Crystal record: YLuCl6 (P-6)

This crystal was built from EuLuCl6 (Pm; itself made from EuCl3 by substitution) by replacing Eu by Y.

How was it computed?
VASP relaxed the cell in PBEsol, with PBE PAW potentials (Cl, Y_sv, Lu), a 500 eV cutoff, Gaussian smearing of 0.1 eV.

Computing times, on virtual CPUs of a shared server
Method | k-points | Work | Runs | Total CPU time
PBEsol (VASP) | 6×9×6 | 3 cells of 8 atoms, relaxed | 39 | 8.5 h
This crystal was computed as one of a series. A total includes any relaxation, mostly from another method's geometry, and further runs for band edges, spin states, other properties or references, whose cells and meshes can differ.

Where are the atoms?
The crystal is hexagonal (P-6). Its primitive cell in POSCAR format:
YLuCl6
1.0
7.3991 0 -0.0153
0 3.8505 0
-3.6863 0 6.4155
Cl Y Lu
6 1 1
Direct
0.6988 0 0.6031
0.3969 0 0.0957
0.0916 0.5 0.7009
0.2991 0.5 0.3907
0.6093 0.5 0.9084
0.9043 0 0.3012
0.3333 0 0.6667
0.6667 0.5 0.3333

What does the calculation predict?
Property | PBEsol
Band gap (eV) | 3.88
Formation energy (eV/atom) | −2.287
Volume per atom (Å³) | 22.82
Harmonic-mean electron mass (m_e) | 1.026

In PBEsol the gap is direct; the valence edge is mainly Cl p; the conduction edge is mainly Y d and Lu d. The machine-learned potential MACE-MPA-0 has no result, as it relaxes the crystal to another structure.